Relaxed structures: LaCo2GeN

In LaCo2GeN, a fraction x of the Ge atoms was replaced by Si. Every composition used one cell of 10 atoms with 2 of these sites, and the atoms and the lattice relaxed.

LaCo2GeN (Cmcm), spin-polarized, relaxed in PBEsol:
{"group": "Cmcm", "cell": {"a": 3.81, "b": 10.85, "c": 6.817}, "sites": [["Co", "8f", 0, 0.1598, 0.5556], ["Ge", "4c", 0, 0.2734, 0.25], ["La", "4c", 0, 0.4495, 0.75], ["N", "4a", 0, 0, 0]]}

LaCo2GeN (Cmcm), spin-polarized, relaxed in HSEsol (doubtful):
{"group": "Cmcm", "cell": {"a": 3.788, "b": 11.28, "c": 6.871}, "sites": [["Co", "8f", 0, 0.1651, 0.559], ["Ge", "4c", 0, 0.2694, 0.25], ["La", "4c", 0, 0.4511, 0.75], ["N", "4a", 0, 0, 0]]}

La2Co4SiGeN2 (Amm2), spin-polarized, relaxed in PBEsol:
{"group": "Amm2", "cell": {"a": 6.782, "b": 3.776, "c": 10.784}, "sites": [["Co", "4c", 0.2004, 0, 0.8374], ["Co", "4c", 0.311, 0, 0.162], ["Ge", "2a", 0, 0, 0.2739], ["La", "2a", 0, 0, 0.5503], ["La", "2b", 0.5, 0, 0.4497], ["N", "4c", 0.2499, 0, 0.0005], ["Si", "2b", 0.5, 0, 0.7263]]}

La2Co4SiGeN2 (Amm2), spin-polarized, relaxed in HSEsol (doubtful):
{"group": "Amm2", "cell": {"a": 6.85, "b": 3.746, "c": 11.217}, "sites": [["Co", "4c", 0.1985, 0, 0.8323], ["Co", "4c", 0.3144, 0, 0.1665], ["Ge", "2a", 0, 0, 0.2695], ["La", "2a", 0, 0, 0.5479], ["La", "2b", 0.5, 0, 0.4518], ["N", "4c", 0.2505, 0, 0.0006], ["Si", "2b", 0.5, 0, 0.7319]]}

La2Co4SiGeN2 (Amm2), spin-polarized, relaxed in HSE06 (doubtful):
{"group": "Amm2", "cell": {"a": 6.912, "b": 3.781, "c": 11.432}, "sites": [["Co", "4c", 0.1981, 0, 0.8323], ["Co", "4c", 0.3159, 0, 0.166], ["Ge", "2a", 0, 0, 0.2705], ["La", "2a", 0, 0, 0.5474], ["La", "2b", 0.5, 0, 0.4524], ["N", "4c", 0.2503, 0, 0.0001], ["Si", "2b", 0.5, 0, 0.7328]]}

LaCo2SiN (Cmcm), spin-polarized, relaxed in PBEsol:
{"group": "Cmcm", "cell": {"a": 3.754, "b": 10.732, "c": 6.722}, "sites": [["Co", "8f", 0, 0.164, 0.556], ["La", "4c", 0, 0.4496, 0.75], ["N", "4a", 0, 0, 0], ["Si", "4c", 0, 0.2742, 0.25]]}

LaCo2SiN (Cmcm), spin-polarized, relaxed in HSE06 (doubtful):
{"group": "Cmcm", "cell": {"a": 3.764, "b": 11.325, "c": 6.836}, "sites": [["Co", "8f", 0, 0.1681, 0.5593], ["La", "4c", 0, 0.4519, 0.75], ["N", "4a", 0, 0, 0], ["Si", "4c", 0, 0.2682, 0.25]]}
